Relaxed structures: HFeO2

In HFeO2, one Fe atom in 16 (site 2 of 2) was replaced by Co or Zn. All runs used one cell of 64 atoms, in which the atoms and the lattice relaxed.

HFeO2 (P1), spin-polarized, relaxed in r2SCAN+rVV10:
64
Lattice="4.6217 6.196 0.0264 -4.6431 6.1955 -3.8422 -6.1157 -0.002 7.5909" pbc="T T T"
H -3.093 6.425 -2.691
O -3.091 9.804 -1.953
O -3.092 7.09 -1.944
O -0.011 7.091 -1.926
Fe -1.553 8.37 -1.941
Fe 1.528 8.37 -1.923
O -0.01 9.805 -1.935
H -6.163 5.965 -0.801
H -3.082 5.965 -0.783
H -0.002 5.966 -0.765
Fe -4.622 4.021 -0.051
O -6.162 5.301 -0.054
O -4.62 8.782 -0.055
O -3.08 2.587 -0.045
O 0.001 2.587 -0.027
Fe -1.542 4.021 -0.033
Fe 1.539 4.021 -0.014
O -3.082 5.301 -0.035
O -0.001 5.301 -0.017
O 3.08 5.302 0.001
O -1.539 8.782 -0.037
Fe -3.081 10.216 -0.043
H -6.151 6.424 1.105
H -3.07 6.424 1.123
H 0.01 6.425 1.141
H 3.091 6.425 1.159
O -6.149 9.803 1.843
O -1.53 0.894 1.88
Fe -3.071 2.173 1.865
Fe 0.01 2.174 1.883
O -4.609 3.608 1.853
O -1.528 3.608 1.871
O -6.15 7.089 1.852
O -3.069 7.09 1.87
O 0.011 7.09 1.888
Fe -4.611 8.369 1.855
Fe -1.53 8.369 1.873
O -3.068 9.804 1.861
H -9.221 5.964 2.994
H -6.14 5.964 3.013
H -3.06 5.965 3.031
H 0.021 5.965 3.049
Fe -7.68 4.02 3.744
O -9.22 5.3 3.742
O -7.677 8.781 3.74
O -6.138 2.586 3.75
O -3.057 2.586 3.768
Fe -4.6 4.02 3.763
Fe -1.519 4.02 3.781
O -6.14 5.3 3.76
O -3.059 5.3 3.778
O 0.022 5.301 3.797
O -4.597 8.781 3.758
Fe -6.139 10.215 3.753
H -6.128 6.423 4.918
H -3.048 6.424 4.937
H 0.033 6.424 4.955
O -7.667 3.607 5.648
O -4.588 0.893 5.675
Fe -6.129 2.172 5.66
Fe -3.048 2.173 5.678
O -4.586 3.607 5.666
O -3.046 7.089 5.684
H -3.037 5.964 6.845

HFeO2 (P1), spin-polarized, relaxed in rVV10:
64
Lattice="4.7374 6.3332 0.0304 -4.7634 6.3332 -3.789 -6.2622 -0.0016 7.472" pbc="T T T"
H -3.171 6.592 -2.671
O -3.17 7.258 -1.909
O -0.012 7.258 -1.889
Fe -1.592 8.516 -1.91
Fe 1.566 8.516 -1.889
O -3.178 10.037 -1.921
O -0.02 10.037 -1.9
H -6.316 6.072 -0.812
H -3.158 6.072 -0.791
H 0 6.073 -0.771
Fe -4.737 4.15 -0.051
O -4.743 8.962 -0.053
O -3.165 2.629 -0.042
O -0.007 2.63 -0.021
Fe -1.579 4.15 -0.03
Fe 1.579 4.15 -0.009
O -6.315 5.408 -0.05
O -3.157 5.409 -0.029
O 0.001 5.409 -0.008
O 3.159 5.409 0.013
O -1.585 8.962 -0.032
Fe -3.157 10.483 -0.041
H -6.302 6.592 1.065
H -3.144 6.592 1.086
H 0.014 6.592 1.107
H 3.172 6.592 1.128
Fe -3.144 2.182 1.838
O -4.73 3.703 1.826
O -1.572 3.704 1.847
O -6.301 7.257 1.827
O -3.143 7.257 1.847
Fe -4.723 8.515 1.826
Fe -1.565 8.515 1.847
O -6.309 10.036 1.815
O -3.151 10.036 1.836
O -1.564 0.924 1.859
Fe 0.014 2.182 1.858
O 0.015 7.257 1.868
H -9.447 6.071 2.924
H -6.289 6.072 2.945
H -3.131 6.072 2.965
H 0.027 6.072 2.986
O -6.296 2.629 3.694
O -3.138 2.629 3.715
Fe -7.868 4.149 3.685
Fe -4.71 4.149 3.706
Fe -1.552 4.149 3.727
O -9.446 5.408 3.686
O -6.288 5.408 3.707
O -3.13 5.408 3.728
O 0.028 5.408 3.749
O -7.875 8.961 3.683
O -4.717 8.962 3.704
Fe -6.288 10.482 3.695
H -6.275 6.591 4.822
H -3.117 6.591 4.843
H 0.041 6.591 4.864
O -4.695 0.924 5.595
Fe -6.276 2.181 5.574
Fe -3.118 2.181 5.594
O -7.862 3.702 5.562
O -4.704 3.703 5.583
O -3.116 7.257 5.604
H -3.104 6.071 6.722

Co substituting for Fe (site 2 of 2) in HFeO2 (P1), 1 in 16, spin-polarized, relaxed in r2SCAN+rVV10:
64
Lattice="4.622 6.2026 0.0239 -4.6439 6.2039 -3.8302 -6.1163 -0.0045 7.5631" pbc="T T T"
H -3.101 6.433 -2.683
O -3.099 7.107 -1.942
O -0.015 7.106 -1.924
Fe -1.564 8.371 -1.924
Fe 1.539 8.361 -1.905
O -3.093 9.819 -1.949
O -0.02 9.831 -1.88
H -6.152 5.971 -0.779
H -3.096 5.973 -0.761
H -0.001 5.967 -0.768
O -3.046 2.568 -0.052
Co -4.623 4.022 -0.053
O -4.631 8.799 -0.055
O 0.01 2.595 -0.035
Fe -1.554 4.032 -0.037
Fe 1.54 4.03 -0.015
O -6.176 5.304 -0.04
O -3.07 5.303 -0.024
O 0.002 5.304 -0.021
O 3.09 5.303 0.008
O -1.575 8.771 -0.038
Fe -3.072 10.237 -0.043
H -6.152 6.426 1.096
H -3.083 6.416 1.119
H 0.014 6.437 1.128
H 3.095 6.43 1.161
Fe -3.065 2.171 1.842
O -4.599 3.632 1.798
O -6.153 7.104 1.837
Fe -4.613 8.378 1.844
Fe -1.539 8.36 1.845
O -6.156 9.82 1.841
O -1.528 0.901 1.877
Fe 0.007 2.181 1.874
O -1.528 3.614 1.862
O -3.081 7.09 1.864
O 0.013 7.106 1.874
O -3.079 9.808 1.86
H -9.233 5.969 2.984
H -6.137 5.973 2.991
H -3.069 5.968 3.01
H 0.021 5.971 3.041
O -6.121 2.597 3.717
O -3.066 2.593 3.743
Fe -7.68 4.032 3.728
Fe -4.602 4.015 3.731
O -9.228 5.305 3.731
O -6.134 5.305 3.736
O -7.668 8.796 3.732
Fe -1.519 4.029 3.766
O -3.067 5.3 3.755
O 0.019 5.307 3.787
O -4.616 8.797 3.756
Fe -6.137 10.211 3.753
H -6.131 6.439 4.889
H -3.041 6.418 4.903
H 0.037 6.432 4.933
Fe -6.126 2.175 5.634
O -7.658 3.603 5.617
O -4.58 3.615 5.636
O -3.035 7.088 5.647
O -4.584 0.897 5.655
Fe -3.047 2.177 5.654
H -3.019 5.959 6.821

Co substituting for Fe (site 2 of 2) in HFeO2 (P1), 1 in 16, spin-polarized, relaxed in rVV10 (doubtful):
64
Lattice="4.7029 6.301 0.0265 -4.7251 6.3006 -3.8041 -6.2187 -0.0047 7.5058" pbc="T T T"
H -3.132 6.552 -2.655
O -3.142 7.221 -1.896
O -0.009 7.209 -1.913
Fe -1.571 8.485 -1.949
Fe 1.521 8.522 -1.931
O -3.135 9.991 -1.934
O -0.001 10.002 -1.928
H -6.101 5.928 -0.819
H -3.302 5.931 -0.782
H -0.03 6.063 -0.781
Co -4.703 3.97 -0.052
O -4.694 8.926 -0.062
O -0.023 2.624 -0.016
O -3.263 2.656 -0.04
Fe -1.607 4.14 -0.026
Fe 1.545 4.142 -0.006
O -6.136 5.303 -0.039
O -3.269 5.296 -0.008
O -0.046 5.399 -0.014
O 3.114 5.399 0.009
O -1.442 8.959 -0.034
Fe -3.095 10.436 -0.043
H -6.194 6.524 1.046
H -3.148 6.52 1.076
H -0.005 6.539 1.13
H 3.125 6.555 1.137
O -6.237 7.204 1.797
O -3.097 7.21 1.814
Fe -4.667 8.464 1.813
O -6.267 10.008 1.81
O -3.101 9.974 1.837
O -1.565 0.928 1.866
Fe -3.139 2.184 1.881
Fe 0.009 2.169 1.864
O -4.71 3.672 1.857
O -1.572 3.701 1.86
O 0.013 7.187 1.906
Fe -1.521 8.504 1.883
H -6.24 6.045 2.944
H -9.363 6.068 2.945
H -3.088 6.065 2.965
H 0.061 6.064 3.003
O -6.258 2.609 3.736
O -3.126 2.622 3.747
Fe -7.808 4.124 3.702
Fe -1.518 4.149 3.733
Fe -4.663 4.157 3.744
O -9.366 5.396 3.703
O -6.242 5.392 3.717
O -3.086 5.411 3.739
O -7.804 8.907 3.684
O -4.688 8.913 3.692
Fe -6.244 10.452 3.685
O 0.076 5.397 3.772
H -6.225 6.542 4.828
H -3.11 6.571 4.879
H 0.05 6.562 4.886
O -4.66 0.926 5.623
Fe -6.244 2.173 5.613
Fe -3.082 2.173 5.614
O -7.833 3.686 5.594
O -4.677 3.715 5.619
O -3.12 7.23 5.646
H -3.115 6.062 6.752

Zn substituting for Fe (site 2 of 2) in HFeO2 (P1), 1 in 16, spin-polarized, relaxed in r2SCAN+rVV10:
64
Lattice="4.599 6.1823 0.0219 -4.6564 6.2114 -3.8391 -6.1141 0.0136 7.5862" pbc="T T T"
H -3.102 6.473 -2.689
O -0.034 9.786 -1.978
O -3.099 7.142 -1.949
O -0.045 7.083 -1.925
Fe -1.546 8.418 -1.925
Fe 1.458 8.405 -1.904
O -3.113 9.858 -1.948
H -6.234 6.024 -0.779
H -3.021 6.037 -0.754
H -0.005 5.962 -0.785
Zn -4.629 4.194 -0.059
O -3.039 2.594 -0.045
O 0.039 2.592 -0.046
Fe -1.572 4.042 -0.028
Fe 1.531 4.017 0.001
O 0.005 5.29 -0.041
O 3.06 5.299 -0.033
O -6.244 5.389 -0.013
O -3.01 5.386 -0.001
O -4.63 8.787 -0.046
O -1.608 8.783 -0.027
Fe -3.097 10.236 -0.025
H -6.182 6.432 1.112
H -3.051 6.43 1.149
H -0.015 6.416 1.113
H 3.089 6.413 1.127
O -1.515 0.903 1.845
Fe -3.063 2.158 1.824
Fe -1.547 8.373 1.82
O -6.169 9.813 1.836
Fe 0.016 2.181 1.889
O -1.51 3.608 1.866
O -6.16 7.102 1.874
O -3.077 7.086 1.918
O -0.016 7.087 1.854
Fe -4.616 8.357 1.867
O -3.078 9.815 1.881
O -4.616 3.62 1.966
H -3.183 5.861 3.019
H -0.019 5.941 3.042
H -9.235 6.01 2.988
H -6.125 5.95 3.031
O -9.235 5.346 3.738
O -7.735 8.82 3.72
O -4.6 8.806 3.75
Fe -6.17 10.24 3.726
O -3.023 2.522 3.753
O -6.051 2.623 3.762
Fe -4.634 3.907 3.761
Fe -1.531 3.98 3.779
Fe -7.711 4.075 3.753
O -3.175 5.2 3.767
O -6.148 5.298 3.784
O -0.03 5.292 3.798
H -6.15 6.425 4.917
H -3.128 6.423 4.908
H -0.017 6.426 4.938
O -7.65 3.618 5.636
O -4.573 3.625 5.574
O -3.096 7.096 5.638
O -4.61 0.909 5.665
Fe -3.038 2.143 5.668
Fe -6.172 2.167 5.69
H -3.071 5.972 6.803
